Relaxed structures from a DFT study of interstitial H in AlAs (F-43m)

They can include metastable forms, forms that only their symmetry keeps from distorting, and reference structures, such as a clean host or a free molecule. Many lattices were held, and may come from another functional.

A supercell with the defect (32 Al, 32 As and 1 H atoms, charge +1), relaxed in r2SCAN:
65
Lattice="0 11.3537 0 -11.3537 0 0 0 0 11.3537" pbc="T T T"
Al -5.678 0.006 0.005
Al -2.873 2.873 0.011
Al -5.665 5.666 0.006
Al -0.004 5.679 0.004
Al -8.432 8.432 0.052
Al -0.29 0.29 0.29
As -4.265 1.424 1.424
As -7.098 4.258 1.42
As -1.424 4.264 1.424
As -9.944 7.094 1.428
As -4.258 7.097 1.42
As -7.095 9.943 1.428
As -9.908 1.463 1.464
As -1.465 9.908 1.465
Al -5.681 2.844 2.843
Al -8.512 5.676 2.84
Al -2.843 5.682 2.842
Al -5.675 8.513 2.84
Al -2.872 0.012 2.872
Al -0.011 2.872 2.871
Al -11.339 8.515 2.863
Al -8.514 11.34 2.862
As -7.098 1.42 4.258
As -1.424 1.423 4.264
As -9.926 4.264 4.265
As -4.257 4.257 4.258
As -7.09 7.09 4.251
As -1.42 7.097 4.258
As -9.937 9.937 4.273
As -4.266 9.926 4.266
Al -5.665 0.007 5.665
Al -0.004 0.005 5.678
Al -8.512 2.841 5.675
Al -2.843 2.843 5.681
Al -5.673 5.674 5.673
Al -0.007 5.665 5.664
Al -8.506 8.507 5.661
Al -2.84 8.513 5.675
As -9.944 1.427 7.095
As -4.258 1.419 7.098
As -7.09 4.251 7.09
As -1.42 4.258 7.098
As -9.917 7.064 7.065
As -4.252 7.09 7.091
As -7.067 9.917 7.067
As -1.427 9.942 7.095
Al -8.432 0.053 8.431
Al -0.051 8.43 8.429
Al -5.675 2.841 8.512
Al -11.339 2.864 8.514
Al -8.507 5.662 8.506
Al -2.84 5.676 8.512
Al -5.662 8.508 8.507
Al -2.863 11.339 8.514
As -9.705 9.703 9.704
As -7.095 1.427 9.943
As -1.465 1.464 9.908
As -9.937 4.273 9.937
As -4.266 4.265 9.926
As -7.067 7.066 9.918
As -1.427 7.094 9.943
As -4.274 9.937 9.938
H -10.604 10.589 10.588
Al -8.514 2.863 11.339
Al -2.863 8.515 11.338

A supercell with the defect (108 Al, 108 As and 1 H atoms, charge +1), relaxed in r2SCAN:
217
Lattice="0 17.0306 0 -17.0306 0 0 0 0 17.0306" pbc="T T T"
Al -11.342 -0.001 -0.002
Al -5.691 0.006 0.006
Al -8.517 2.842 0.001
Al -2.883 2.883 0.013
Al -11.351 5.68 0
Al -5.689 5.689 0.006
Al -0.006 5.691 0.006
Al -14.189 8.514 0.002
Al -8.511 8.511 0.002
Al -2.842 8.517 0.001
Al -11.329 11.329 0.005
Al 0.001 11.341 -0.001
Al -5.68 11.352 0
Al -8.514 14.189 0.002
Al -14.102 14.102 0.052
Al -0.294 0.294 0.294
As -9.934 1.42 1.42
As -4.268 1.425 1.426
As -12.773 4.259 1.421
As -7.101 4.261 1.422
As -1.425 4.268 1.425
As -15.612 7.1 1.422
As -9.935 7.097 1.42
As -4.261 7.101 1.422
As -12.773 9.934 1.421
As -7.097 9.935 1.421
As -1.42 9.934 1.42
As -15.619 12.766 1.426
As -9.934 12.772 1.421
As -4.259 12.772 1.421
As -12.767 15.618 1.426
As -7.1 15.611 1.422
As -15.586 1.468 1.468
As -1.469 15.586 1.47
Al -8.517 0.001 2.842
Al -11.352 2.839 2.838
Al -5.688 2.848 2.847
Al -14.191 5.684 2.839
Al -8.518 5.68 2.842
Al -2.847 5.688 2.847
Al -11.352 8.515 2.841
Al -5.679 8.518 2.842
Al -0.001 8.517 2.842
Al -14.188 11.346 2.849
Al -8.515 11.352 2.841
Al -2.839 11.352 2.839
Al -11.346 14.188 2.849
Al -5.684 14.191 2.839
Al -2.883 0.013 2.883
Al -0.013 2.882 2.882
Al -17.015 14.189 2.867
Al -14.189 17.014 2.866
As -12.773 1.421 4.259
As -7.101 1.421 4.261
As -1.425 1.425 4.268
As -15.604 4.277 4.278
As -9.937 4.258 4.258
As -4.262 4.262 4.262
As -12.771 7.096 4.258
As -7.097 7.097 4.258
As -1.422 7.101 4.261
As -15.613 9.933 4.261
As -9.934 9.933 4.257
As -4.258 9.937 4.258
As -12.773 12.772 4.26
As -7.097 12.771 4.258
As -1.421 12.772 4.26
As -15.613 15.613 4.278
As -9.933 15.612 4.261
As -4.278 15.604 4.278
Al -11.351 0 5.68
Al -5.689 0.006 5.689
Al -0.006 0.006 5.691
Al -14.191 2.839 5.683
Al -8.518 2.842 5.679
Al -2.847 2.848 5.687
Al -11.353 5.677 5.677
Al -5.681 5.681 5.681
Al -0.006 5.688 5.688
Al -14.19 8.514 5.677
Al -8.515 8.515 5.677
Al -2.842 8.518 5.679
Al -11.35 11.35 5.677
Al -5.677 11.353 5.677
Al 0 11.351 5.68
Al -14.186 14.186 5.688
Al -8.513 14.191 5.677
Al -2.84 14.191 5.684
As -15.612 1.422 7.1
As -9.935 1.42 7.097
As -4.261 1.421 7.101
As -12.771 4.258 7.097
As -7.097 4.258 7.097
As -1.422 4.261 7.101
As -15.609 7.098 7.098
As -9.933 7.094 7.095
As -4.259 7.097 7.097
As -12.77 9.931 7.092
As -7.095 9.933 7.095
As -1.421 9.935 7.097
As -15.612 12.77 7.098
As -9.931 12.769 7.092
As -4.258 12.771 7.097
As -12.77 15.612 7.098
As -7.098 15.609 7.098
As -1.422 15.611 7.101
Al -14.189 0.002 8.514
Al -8.511 0.003 8.511
Al -2.842 0.001 8.517
Al -11.352 2.841 8.514
Al -5.679 2.842 8.518
Al -0.001 2.842 8.516
Al -14.19 5.677 8.513
Al -8.515 5.678 8.515
Al -2.842 5.68 8.518
Al -11.351 8.513 8.513
Al -5.677 8.515 8.515
Al -0.002 8.511 8.51
Al -14.189 11.347 8.509
Al -8.512 11.351 8.513
Al -2.841 11.352 8.515
Al -11.347 14.189 8.509
Al -5.677 14.191 8.514
Al -0.002 14.189 8.514
As -12.773 1.42 9.934
As -7.097 1.42 9.935
As -1.42 1.42 9.934
As -15.613 4.261 9.933
As -9.934 4.257 9.933
As -4.258 4.258 9.937
As -12.77 7.092 9.931
As -7.095 7.095 9.933
As -1.421 7.097 9.935
As -15.606 9.922 9.922
As -9.93 9.93 9.93
As -4.257 9.933 9.934
As -12.764 12.764 9.923
As -7.092 12.769 9.931
As -1.421 12.772 9.934
As -15.61 15.61 9.93
As -9.923 15.606 9.923
As -4.261 15.613 9.933
Al -11.329 0.005 11.329
Al 0.001 -0.001 11.341
Al -14.188 2.849 11.346
Al -11.35 5.677 11.35
Al -14.189 8.509 11.347
Al -11.347 11.348 11.347
Al -0.005 11.328 11.328
Al -14.184 14.185 11.327
Al -8.509 14.189 11.347
Al -2.848 14.189 11.346
Al -5.68 0 11.351
Al -8.515 2.841 11.352
Al -2.839 2.839 11.352
Al -5.677 5.678 11.353
Al 0 5.68 11.351
Al -8.512 8.513 11.351
Al -2.841 8.515 11.352
Al -5.676 11.351 11.35
As -15.592 12.734 12.734
As -12.736 15.592 12.736
As -15.619 1.426 12.767
As -9.934 1.42 12.772
As -4.259 1.421 12.773
As -12.773 4.26 12.773
As -7.097 4.258 12.771
As -1.421 4.26 12.772
As -15.612 7.098 12.77
As -9.931 7.092 12.77
As -4.258 7.097 12.771
As -12.764 9.923 12.764
As -7.092 9.931 12.77
As -1.421 9.934 12.773
As -9.924 12.764 12.764
As -4.26 12.773 12.773
As -7.098 15.612 12.771
As -1.425 15.618 12.767
Al -14.102 0.052 14.102
Al -0.049 14.101 14.1
Al -8.514 0.002 14.189
Al -11.346 2.849 14.188
Al -5.684 2.84 14.19
Al -17.015 2.867 14.189
Al -14.186 5.688 14.186
Al -8.513 5.677 14.19
Al -2.84 5.684 14.19
Al -11.347 8.509 14.189
Al -5.677 8.514 14.19
Al -0.002 8.514 14.189
Al -14.184 11.328 14.184
Al -8.509 11.347 14.189
Al -2.848 11.347 14.188
Al -11.328 14.185 14.185
Al -5.688 14.186 14.186
Al -2.866 17.015 14.189
As -15.378 15.378 15.379
As -12.767 1.426 15.619
As -7.1 1.422 15.612
As -1.469 1.469 15.586
As -15.613 4.278 15.613
As -9.933 4.261 15.613
As -4.278 4.278 15.604
As -12.77 7.098 15.612
As -7.098 7.098 15.609
As -1.422 7.1 15.612
As -15.61 9.93 15.61
As -9.923 9.922 15.606
As -4.261 9.933 15.613
As -12.736 12.736 15.592
As -7.098 12.77 15.612
As -1.425 12.767 15.619
As -9.93 15.61 15.61
As -4.278 15.613 15.613
H -16.282 16.262 16.262
Al -14.189 2.866 17.014
Al -2.866 14.189 17.014

A supercell with the defect (32 Al, 32 As and 1 H atoms, charge +1), relaxed in HSE06 with r2SCAN's correction to the forces for the k-mesh:
65
Lattice="0 11.3524 0 -11.3524 0 0 0 0 11.3524" pbc="T T T"
Al -5.678 0.004 0.005
Al -2.876 2.874 0.012
Al -5.673 5.666 0.006
Al -0.006 5.676 0.005
Al -8.438 8.441 0.059
Al -0.301 0.285 0.3
As -4.263 1.42 1.425
As -7.099 4.25 1.418
As -1.426 4.262 1.426
As -9.943 7.089 1.43
As -4.262 7.092 1.422
As -7.094 9.943 1.433
As -9.912 1.462 1.47
As -1.465 9.892 1.464
Al -5.681 2.84 2.842
Al -8.511 5.669 2.839
Al -2.845 5.678 2.844
Al -5.675 8.51 2.842
Al -2.868 0.006 2.868
Al -0.013 2.873 2.875
Al -11.337 8.506 2.867
Al -8.515 11.338 2.867
As -7.098 1.42 4.26
As -1.425 1.419 4.263
As -9.927 4.265 4.27
As -4.259 4.253 4.259
As -7.091 7.084 4.251
As -1.422 7.092 4.262
As -9.937 9.931 4.275
As -4.261 9.922 4.261
Al -5.658 0.007 5.657
Al -0.005 0.003 5.678
Al -8.513 2.839 5.678
Al -2.842 2.84 5.68
Al -5.674 5.67 5.674
Al -0.007 5.666 5.671
Al -8.505 8.501 5.66
Al -2.842 8.51 5.675
As -9.94 1.419 7.097
As -4.26 1.419 7.098
As -7.093 4.25 7.093
As -1.418 4.25 7.099
As -9.92 7.07 7.074
As -4.251 7.084 7.091
As -7.051 9.909 7.05
As -1.433 9.943 7.094
Al -8.413 0.037 8.413
Al -0.059 8.44 8.436
Al -5.678 2.839 8.513
Al -11.337 2.855 8.516
Al -8.51 5.662 8.509
Al -2.839 5.669 8.511
Al -5.662 8.502 8.505
Al -2.867 11.337 8.514
As -9.705 9.716 9.705
As -7.097 1.419 9.939
As -1.471 1.462 9.911
As -9.938 4.268 9.938
As -4.27 4.265 9.926
As -7.076 7.071 9.92
As -1.429 7.089 9.942
As -4.276 9.932 9.937
H -10.511 10.75 10.506
Al -8.516 2.855 11.336
Al -2.867 8.506 11.336

A supercell with the defect (32 Al, 32 As and 1 H atoms, charge +1), relaxed in HSE06 with r2SCAN's correction to the forces for the k-mesh:
65
Lattice="0 11.3524 0 -11.3524 0 0 0 0 11.3524" pbc="T T T"
Al -5.678 0.006 0.005
Al -2.873 2.873 0.01
Al -5.664 5.664 0.006
Al -0.005 5.678 0.005
Al -8.427 8.428 0.049
Al -0.301 0.298 0.297
As -4.264 1.423 1.424
As -7.098 4.256 1.42
As -1.425 4.263 1.424
As -9.942 7.093 1.427
As -4.259 7.095 1.42
As -7.095 9.941 1.427
As -9.909 1.466 1.467
As -1.468 9.904 1.466
Al -5.681 2.843 2.842
Al -8.512 5.675 2.839
Al -2.843 5.681 2.842
Al -5.675 8.512 2.839
Al -2.873 0.011 2.872
Al -0.012 2.874 2.873
Al -11.337 8.513 2.862
Al -8.514 11.337 2.862
As -7.098 1.419 4.257
As -1.425 1.423 4.264
As -9.925 4.265 4.266
As -4.258 4.257 4.257
As -7.091 7.089 4.251
As -1.42 7.096 4.257
As -9.937 9.935 4.273
As -4.265 9.924 4.264
Al -5.664 0.007 5.663
Al -0.005 0.006 5.677
Al -8.512 2.84 5.674
Al -2.843 2.843 5.68
Al -5.673 5.674 5.673
Al -0.007 5.666 5.665
Al -8.506 8.506 5.66
Al -2.84 8.512 5.673
As -9.942 1.426 7.094
As -4.259 1.419 7.096
As -7.091 4.25 7.09
As -1.42 4.256 7.097
As -9.918 7.065 7.066
As -4.251 7.089 7.09
As -7.064 9.915 7.062
As -1.429 9.941 7.093
Al -8.427 0.05 8.427
Al -0.053 8.431 8.43
Al -5.675 2.84 8.511
Al -11.337 2.863 8.512
Al -8.506 5.661 8.505
Al -2.84 5.674 8.511
Al -5.661 8.506 8.505
Al -2.865 11.337 8.512
As -9.7 9.701 9.702
As -7.095 1.426 9.942
As -1.468 1.465 9.905
As -9.937 4.273 9.936
As -4.265 4.263 9.925
As -7.064 7.061 9.916
As -1.429 7.093 9.942
As -4.275 9.935 9.936
H -10.561 10.601 10.601
Al -8.514 2.863 11.336
Al -2.865 8.512 11.336

A supercell with the defect (32 Al, 32 As and 1 H atoms, charge +1), relaxed in PBEsol with r2SCAN's correction to the forces for the k-mesh:
65
Lattice="0 11.3638 0 -11.3638 0 0 0 0 11.3638" pbc="T T T"
Al -5.683 0.009 0.006
Al -2.869 2.873 0.006
Al -5.662 5.67 0.006
Al -0.004 5.687 0.004
Al -8.432 8.431 0.045
Al -0.29 0.309 0.29
As -4.266 1.428 1.424
As -7.099 4.269 1.425
As -1.422 4.265 1.422
As -9.953 7.103 1.428
As -4.256 7.106 1.42
As -7.099 9.95 1.425
As -9.902 1.47 1.462
As -1.47 9.921 1.47
Al -5.683 2.849 2.845
Al -8.519 5.688 2.843
Al -2.841 5.687 2.841
Al -5.677 8.522 2.839
Al -2.878 0.016 2.878
Al -0.006 2.872 2.868
Al -11.347 8.528 2.863
Al -8.517 11.347 2.864
As -7.101 1.42 4.26
As -1.423 1.428 4.266
As -9.932 4.267 4.263
As -4.259 4.264 4.26
As -7.095 7.102 4.256
As -1.42 7.106 4.257
As -9.945 9.95 4.278
As -4.275 9.935 4.275
Al -5.679 0.006 5.679
Al -0.006 0.008 5.682
Al -8.516 2.845 5.675
Al -2.845 2.848 5.683
Al -5.676 5.683 5.676
Al -0.007 5.668 5.66
Al -8.514 8.519 5.667
Al -2.84 8.522 5.678
As -9.957 1.439 7.096
As -4.26 1.42 7.101
As -7.092 4.254 7.093
As -1.425 4.269 7.1
As -9.922 7.063 7.06
As -4.257 7.103 7.096
As -7.092 9.932 7.092
As -1.425 9.949 7.1
Al -0.043 8.429 8.429
Al -8.46 0.072 8.459
Al -5.675 2.844 8.516
Al -11.348 2.879 8.516
Al -8.509 5.668 8.508
Al -2.843 5.688 8.519
Al -5.669 8.52 8.514
Al -2.863 11.347 8.518
As -9.717 9.702 9.716
As -1.463 1.471 9.903
As -9.944 4.284 9.944
As -4.264 4.268 9.932
As -7.063 7.066 9.923
As -4.279 9.95 9.946
As -7.096 1.438 9.956
As -1.427 7.104 9.952
H -10.709 10.43 10.686
Al -8.515 2.879 11.347
Al -2.863 8.528 11.346
